Relaxed structures: GaAlAsSb

One point defect at a time was put into GaAlAsSb: Al vacancy; As-on-Ga antisite; Sb vacancy. The perfect cell has 28 atoms. Its lattice was held, and the atoms relaxed.

A neutral Al vacancy in GaAlAsSb (R3m), 28-atom cell, relaxed in PBEsol (VASP):
{"group": "R3", "cell": {"a": 11.035, "c": 20.484}, "sites": [["Al", "9b", 0.0413, 0.2408, 0.6748], ["Al", "9b", 0.1451, 0.7205, 0.0084], ["As", "3a", 0, 0, 0.374], ["As", "9b", 0.0445, 0.2255, 0.0345], ["As", "9b", 0.14, 0.7083, 0.3752], ["Ga", "3a", 0, 0, 0.4928], ["Ga", "9b", 0.0467, 0.2384, 0.1531], ["Ga", "9b", 0.1515, 0.7092, 0.4957], ["Sb", "3a", 0, 0, 0.8981], ["Sb", "9b", 0.0492, 0.2405, 0.5425], ["Sb", "9b", 0.1435, 0.7124, 0.8757]]}

A neutral As-on-Ga antisite in GaAlAsSb (R3m), 28-atom cell, relaxed in PBEsol (VASP):
{"group": "R3", "cell": {"a": 11.035, "c": 20.484}, "sites": [["Al", "3a", 0, 0, 0.8634], ["Al", "9b", 0.0487, 0.2386, 0.5322], ["Al", "9b", 0.142, 0.7157, 0.8609], ["As", "3a", 0, 0, 0.2159], ["As", "3a", 0, 0, 0.3487], ["As", "9b", 0.0484, 0.238, 0.8997], ["As", "9b", 0.1432, 0.716, 0.2315], ["Ga", "9b", 0.0523, 0.239, 0.0195], ["Ga", "9b", 0.1438, 0.7162, 0.3511], ["Sb", "3a", 0, 0, 0.7325], ["Sb", "9b", 0.0478, 0.2415, 0.403], ["Sb", "9b", 0.1433, 0.7191, 0.7318]]}

A neutral Sb vacancy in GaAlAsSb (R3m), 28-atom cell, relaxed in PBEsol (VASP):
{"group": "R3", "cell": {"a": 11.035, "c": 20.484}, "sites": [["Al", "3a", 0, 0, 0.3132], ["Al", "9b", 0.0489, 0.2359, 0.9531], ["Al", "9b", 0.1377, 0.7103, 0.2907], ["As", "3a", 0, 0, 0.6583], ["As", "9b", 0.0484, 0.2417, 0.3278], ["As", "9b", 0.1486, 0.7143, 0.6606], ["Ga", "3a", 0, 0, 0.779], ["Ga", "9b", 0.0587, 0.2447, 0.4505], ["Ga", "9b", 0.1716, 0.1399, 0.1144], ["Sb", "9b", 0.0688, 0.255, 0.8229], ["Sb", "9b", 0.1381, 0.7284, 0.1595]]}
